Relaxed structures: ZrSn4S8Se2

In ZrSn4S8Se2, every Zr atom was replaced by Ti, Nb or Mo. Each began in the structure of ZrSn4S8Se2, and the atoms and the lattice relaxed within its symmetry.

ZrSn4S8Se2 (P3m1), relaxed in rev-vdW-DF2 (VASP):
{"group": "P3m1", "cell": {"a": 3.715, "c": 29.551}, "sites": [["S", "1b", "1/3", "2/3", 0.052], ["S", "1b", "1/3", "2/3", 0.2468], ["S", "1b", "1/3", "2/3", 0.4532], ["S", "1b", "1/3", "2/3", 0.6496], ["S", "1c", "2/3", "1/3", 0.1498], ["S", "1c", "2/3", "1/3", 0.5499], ["S", "1c", "2/3", "1/3", 0.7466], ["S", "1c", "2/3", "1/3", 0.9522], ["Se", "1b", "1/3", "2/3", 0.8522], ["Se", "1c", "2/3", "1/3", 0.3477], ["Sn", "1a", 0, 0, 0.0022], ["Sn", "1a", 0, 0, 0.4031], ["Sn", "1a", 0, 0, 0.5998], ["Sn", "1a", 0, 0, 0.7967], ["Zr", "1a", 0, 0, 0.1983]]}

TiSn4S8Se2 (P3m1), relaxed in rev-vdW-DF2 (VASP):
{"group": "P3m1", "cell": {"a": 3.671, "c": 29.433}, "sites": [["S", "1b", "1/3", "2/3", 0.0573], ["S", "1b", "1/3", "2/3", 0.2427], ["S", "1b", "1/3", "2/3", 0.4493], ["S", "1b", "1/3", "2/3", 0.6489], ["S", "1c", "2/3", "1/3", 0.1541], ["S", "1c", "2/3", "1/3", 0.5477], ["S", "1c", "2/3", "1/3", 0.7473], ["S", "1c", "2/3", "1/3", 0.9561], ["Se", "1b", "1/3", "2/3", 0.8544], ["Se", "1c", "2/3", "1/3", 0.3422], ["Sn", "1a", 0, 0, 0.0068], ["Sn", "1a", 0, 0, 0.3985], ["Sn", "1a", 0, 0, 0.5983], ["Sn", "1a", 0, 0, 0.7981], ["Ti", "1a", 0, 0, 0.1983]]}
